Sn3Si3N8 (R-3m)

Sn3Si3N8 was modelled from Si3N4 (Fd-3m) by replacing 50% of the Si by Zr in an ordered pattern, then replacing Zr by Sn.

HSE06: hybrid DFT (our DFT code), gave the structure
r2SCAN: meta-GGA DFT (our DFT code), relaxed for itself
HISS+SOC: hybrid DFT (our DFT code), relaxed for itself

Computing times, on virtual CPUs of a shared AMD EPYC server
Method | k-points | One run
HSE06 (our DFT code) | 4×4×4 | 38 s on 2 CPUs
r2SCAN (our DFT code) | 6×6×6 | 45 s on 1 CPU
r2SCAN+rVV10 (our DFT code) | 6×6×6 | 22 s on 1 CPU
HISS+SOC (our DFT code) | 3×3×3 | 4.5 min on 2 CPUs
RPA@r2SCAN (VASP) | n/a | not given
HSE06+BSE (VASP) | 6×6×6 | not given
One run is the wall time to compute the 14-atom cell from scratch, at fixed geometry with those k-points, plus any analysis of its bands, orbitals and charges, which differs between methods. Semilocal runs correct the energies, forces and stresses of HSE06 (our DFT code) and HISS+SOC (our DFT code) for a coarse k-mesh, and a single run's time leaves them out. The time of a method with +BSE in its name includes its semilocal bands and screening, but not the run whose gap it borrows. The RPA's time for a cell covers about twenty starts of its program, on the primitive cell and several k-meshes, which count as one run.

HISS is a doubly range-separated hybrid on PBE, with exact exchange only at middle range.

The crystal is trigonal (R-3m). Its primitive cell in extended XYZ format, in Å:
14
Lattice="0.072 4.2248 4.2248 4.2248 0.072 4.2248 4.2248 4.2248 0.072" pbc="T T T"
N 7.574 7.574 7.574
N 3.078 3.078 3.078
N 3.22 5.505 5.505
N 7.432 5.147 5.147
N 5.147 5.147 7.432
N 5.505 5.505 3.22
N 5.505 3.22 5.505
N 5.147 7.432 5.147
Sn 6.362 6.362 6.362
Sn 4.29 4.29 4.29
Sn 1.065 1.065 1.065
Si 1.101 3.178 3.178
Si 3.178 3.178 1.101
Si 3.178 1.101 3.178

Method | Band gap (eV) | Formation energy (eV/atom) | Volume per atom (Å³) | Bulk modulus (GPa)
HSE06 | 2.82 | −0.281 | 10.50 | n/a
r2SCAN | 1.84 | −0.388 | 10.62 | n/a
HISS+SOC | 3.83 | n/a | 10.28 | 272

In HSE06 the gap is indirect. The machine-learned potential MACE-MPA-0 disagrees on the bulk modulus, giving 196 GPa. Excitons were added by the Bethe-Salpeter equation (HSE06+BSE, in VASP), on r2SCAN bands moved rigidly to the gap of HSE06. The equation's k-mesh and limited bands can put its refractive index 5% off, or 10% near the absorption edge. HSE06's gap is often 1 to 3 eV too narrow in a wide-gap crystal, and about 1 eV in a thin film, which puts the excitons too low by as much, and an index up to 15% too high. In HSE06+BSE, the mean refractive index at 589 nm is 2.55.

At 0 K, HSE06 finds no imaginary vibration at the zone centre. The RPA's numerical error is about 5 meV per atom in a crystal with a clear gap and 15 in one without, or at times three times that, so it doesn't resolve smaller differences. In RPA@r2SCAN (VASP), at the HSE06 geometry, this crystal's formation energy from the elements is −0.375 eV/atom.